Monoclinic YScCu2Te4 from first principles

The starting structure is a calculated one, made by putting other elements into a structure from the Materials Project or the Crystallography Open Database and relaxing it with the learned potential PET-OMat.

r2SCAN: meta-GGA DFT (VASP), gave the structure
G0W0@HSE06: many-body GW (VASP), at the r2SCAN geometry
PBEsol: plane-wave DFT (GPAW), relaxed for itself

Computing times, on virtual CPUs of a shared AMD EPYC server
Method | k-points | One run
r2SCAN (VASP) | 4×6×4 | not given
PBEsol (GPAW) | 4×6×4 | 5.6 min on 2 CPUs
mBJ (VASP) | 4×6×4 | not given
SCAN0 (VASP) | 2×4×2 | not given
HSE06 (VASP) | 2×4×2 | not given
G0W0@HSE06 (VASP) | 2×4×2 | not given
evGW@r2SCAN (VASP) | 2×4×2 | not given
One run is the wall time to compute the 8-atom cell from scratch, at fixed geometry with those k-points, plus any analysis of its bands, orbitals and charges, which differs between methods.

The G0W0@HSE06 gap is rough, as its basis and k-mesh aren't fully converged. Spin-orbit coupling is left out of the properties listed below, though the crystal holds Te. Optical values are for the mean permittivity over polarisations, from direct transitions, broadened by 0.1 eV or more, and lack excitons, local fields and phonons. They have a k-mesh of their own (6×10×6), which can leave them a few per cent off. For G0W0@HSE06 they come from the transitions of r2SCAN, all moved by the difference between the direct gaps, which can jump by a few tenths of an eV where that gap changes its k-point or its bands. The onset of absorption is not the band gap. In tests on known crystals, it was typically 23% too low in PBEsol and 8% too low in r2SCAN.

The crystal is monoclinic, P2/m (No. 10), with a = 6.877 Å, b = 4.278 Å, c = 7.450 Å, β = 92.6°. Its sites are Sc 1f (0, 1/2, 1/2); Cu 2m (0.378, 0, 0.352); Y 1a (0, 0, 0); Te 2m (0.244, 0, 0.671), 2n (0.258, 1/2, 0.183).

At 0 K, the machine-learned potential MACE-MPA-0+D3(BJ) finds no imaginary vibration in a supercell of 32 atoms.

Property | Method and value
Band gap (eV) | r2SCAN gives 0.40, G0W0@HSE06 gives 0.99, PBEsol gives 0.00
Formation energy (eV/atom) | r2SCAN gives −0.996, PBEsol gives −0.825
Volume per atom (Å³) | r2SCAN gives 27.36, PBEsol gives 25.96
Onset of strong absorption (10 per μm), in eV | r2SCAN gives 1.48, G0W0@HSE06 gives 2.02

In r2SCAN the valence edge is mainly Te p and Cu d; the conduction edge is mainly Sc d and Y d. evGW@r2SCAN tends to overestimate gaps. The self-consistent evGW@r2SCAN in the program VASP gives a band gap of 1.10 eV. SCAN0 typically makes a semiconductor's gap 0.7 eV too wide. The hybrid SCAN0 in the program VASP disagrees on the band gap, giving 1.64 eV.